Relaxed structures: Lu2ScAlO6

One point defect at a time was put into Lu2ScAlO6: Lu vacancy (site 1 of 2); O interstitial. The perfect cell has 40 atoms. Its lattice was held, and the atoms relaxed.

Lu2ScAlO6 (R3), relaxed in r2SCAN:
{"group": "R3", "cell": {"a": 5.321, "c": 15.509}, "sites": [["Al", "3a", 0, 0, 0.3142], ["Lu", "3a", 0, 0, 0.5029], ["Lu", "3a", 0, 0, 0.7022], ["O", "9b", 0.0275, 0.6915, 0.2635], ["O", "9b", 0.0663, 0.3587, 0.0663], ["Sc", "3a", 0, 0, 0.9912]]}

A neutral Lu vacancy (site 1 of 2) in Lu2ScAlO6 (R3), 40-atom cell, spin-polarized, relaxed in r2SCAN:
{"group": "R3", "cell": {"a": 10.642, "c": 15.509}, "sites": [["Al", "3a", 0, 0, 0.3168], ["Al", "9b", 0.1689, 0.8297, 0.6515], ["Lu", "3a", 0, 0, 0.6578], ["Lu", "9b", 0.0195, 0.5095, 0.5052], ["Lu", "9b", 0.1692, 0.3414, 0.0416], ["O", "9b", 0.0014, 0.6836, 0.9322], ["O", "9b", 0.0041, 0.1745, 0.9401], ["O", "9b", 0.0126, 0.3122, 0.7358], ["O", "9b", 0.0129, 0.8259, 0.7249], ["O", "9b", 0.0151, 0.1884, 0.5928], ["O", "9b", 0.0298, 0.8743, 0.3907], ["O", "9b", 0.1752, 0.0217, 0.2621], ["O", "9b", 0.1763, 0.6974, 0.7412], ["Sc", "3a", 0, 0, 0.0076], ["Sc", "9b", 0.0002, 0.4984, 0.9867]]}

A neutral Lu vacancy (site 1 of 2) in Lu2ScAlO6 (R3), 40-atom cell, spin-polarized, relaxed in PBEsol:
{"group": "R3", "cell": {"a": 10.612, "c": 15.465}, "sites": [["Al", "3a", 0, 0, 0.3183], ["Al", "9b", 0.1694, 0.8303, 0.6514], ["Lu", "3a", 0, 0, 0.6559], ["Lu", "9b", 0.0199, 0.5094, 0.5051], ["Lu", "9b", 0.1705, 0.3424, 0.0414], ["O", "9b", 0.002, 0.6842, 0.932], ["O", "9b", 0.0053, 0.1744, 0.9403], ["O", "9b", 0.0117, 0.3116, 0.736], ["O", "9b", 0.0127, 0.8263, 0.725], ["O", "9b", 0.0142, 0.1884, 0.5922], ["O", "9b", 0.0311, 0.8737, 0.3913], ["O", "9b", 0.1764, 0.6974, 0.7418], ["O", "9b", 0.177, 0.0226, 0.2618], ["Sc", "3a", 0, 0, 0.0086], ["Sc", "9b", 0.0015, 0.4994, 0.9864]]}

A neutral O interstitial in Lu2ScAlO6 (R3), 40-atom cell, relaxed in r2SCAN:
41
Lattice="5.3209 3.072 -5.1696 0 6.144 5.1696 5.3209 -3.072 5.1696" pbc="T T T"
Sc 5.385 3.073 -5.014
O 4.373 3.016 -3.144
O 7.349 2.948 -1.128
O 4.182 1.248 -0.967
O 4.4 5.001 -1.027
Lu 5.249 3.072 -0.742
Sc 2.682 4.6 0.113
Sc 5.366 -0.012 0.164
Al 7.94 1.67 0.173
Al 5.347 6.148 0.238
Al 2.716 1.516 0.309
O 1.014 1.724 1.028
O 6.266 1.707 0.996
O 3.665 2.975 1.024
O 8.945 2.993 1.012
O 6.1 4.601 0.986
O 6.394 7.509 1.001
O 3.446 -0.039 1.117
O 8.564 0.056 1.072
O 3.634 6.301 1.058
Lu 5.359 3.097 2.446
Lu 2.706 7.621 2.563
O 1.572 2.901 4.021
O 7.442 -0.098 4.078
O 4.424 1.833 4.052
O 6.876 2.854 4.07
O 4.78 4.487 4.108
O 10.063 4.529 4.125
O 1.752 6.443 4.146
O 4.206 -1.714 4.155
O 7.125 6.431 4.165
Lu 5.379 0.007 4.555
Lu 7.993 4.54 4.572
Lu 2.708 4.601 4.568
Sc 2.666 1.548 5.185
Al 5.346 3.061 5.39
O 6.087 1.525 6.192
O 3.642 3.171 6.179
O 6.33 4.456 6.223
Lu 5.322 0.012 7.651
Lu 2.718 4.542 7.652

A neutral O interstitial in Lu2ScAlO6 (R3), 40-atom cell, relaxed in PBEsol:
41
Lattice="5.3058 3.0633 -5.155 0 6.1267 5.155 5.3058 -3.0633 5.155" pbc="T T T"
Sc 5.365 3.065 -4.998
O 4.362 2.989 -3.137
O 7.328 2.949 -1.131
O 4.178 1.236 -0.969
O 4.379 4.983 -1.032
Lu 5.234 3.062 -0.734
Sc 2.675 4.586 0.117
Sc 5.353 -0.012 0.172
Al 7.92 1.668 0.171
Al 5.335 6.133 0.231
Al 2.704 1.512 0.304
O 0.998 1.72 1.028
O 6.241 1.705 0.997
O 3.659 2.972 1.024
O 8.927 2.994 1.009
O 6.083 4.581 0.983
O 6.382 7.496 1
O 3.44 -0.046 1.116
O 8.54 0.051 1.07
O 3.616 6.283 1.053
Lu 5.343 3.091 2.441
Lu 2.701 7.598 2.557
O 4.404 1.829 4.037
O 1.569 2.893 4.009
O 4.198 -1.711 4.139
O 7.426 -0.097 4.069
O 6.86 2.837 4.053
O 4.772 4.482 4.094
O 10.035 4.522 4.109
O 1.742 6.425 4.133
O 7.103 6.412 4.156
Lu 5.364 0.009 4.542
Lu 7.969 4.524 4.56
Lu 2.703 4.591 4.557
Sc 2.657 1.545 5.172
Al 5.331 3.052 5.372
O 6.073 1.513 6.177
O 3.624 3.164 6.164
O 6.318 4.448 6.208
Lu 5.306 0.012 7.63
Lu 2.709 4.529 7.632
